Crystal record: TiAlN2 (P-4m2)

TiAlN2 was modelled from GaAlN2 (P-4m2) by replacing Ga by Ti.

How was it computed?
The geometry is from PBEsol (VASP, 520 eV cutoff) under symmetry constraints. Values from the machine-learned potential PET-MAD-S 1.6 follow a separate relaxation.

Computing times, on virtual CPUs of a shared server
Method | k-points | One run
PBEsol (VASP) | 12×12×9 | 2.5 min on 1 CPU
PET-MAD-S 1.6 | n/a | under 1 s on 1 CPU
One run is the wall time to compute the 4-atom cell from scratch, at fixed geometry with those k-points, plus any analysis of its bands, orbitals and charges, which differs between methods.

The density of states is a broadened average over interpolated bands, and can be 20% or more from the value at the Fermi level itself. The Fermi velocity is from interpolated bands, which at times puts it 10 to 20% too low.

Where are the atoms?
The crystal is tetragonal (P-4m2). Its primitive cell in JSON:
{"lattice_angstrom": [[3.1697, 0.0, 0.0], [0.0, 3.1697, 0.0], [0.0, 0.0, 4.4825]], "species": ["N", "N", "Al", "Ti"], "fractional": [[0.5, 0.0, 0.7408], [0.0, 0.5, 0.2592], [0.5, 0.5, 0.5], [0.0, 0.0, 0.0]]}

What is known of its stability?
At 0 K, PET-MAD-S 1.6 finds no imaginary vibration in a supercell of 32 atoms.

What does the calculation predict?
Formation energy (eV/atom): PBEsol gives −1.324, PET-MAD-S 1.6 gives −1.463
Volume per atom (Å³): PBEsol gives 11.26, PET-MAD-S 1.6 gives 11.35
Bulk modulus (GPa): PET-MAD-S 1.6 gives 194
Density of states at E_F (states/eV per atom): PBEsol gives 0.56
Mean Fermi velocity (10⁵ m/s): PBEsol gives 3.1

It has no band gap in PBEsol, and the states at the Fermi level are mainly Ti d.

What has been measured?
A sample of this composition has been made, with a cell that fits Fm-3m (Rafaja et al., 2011).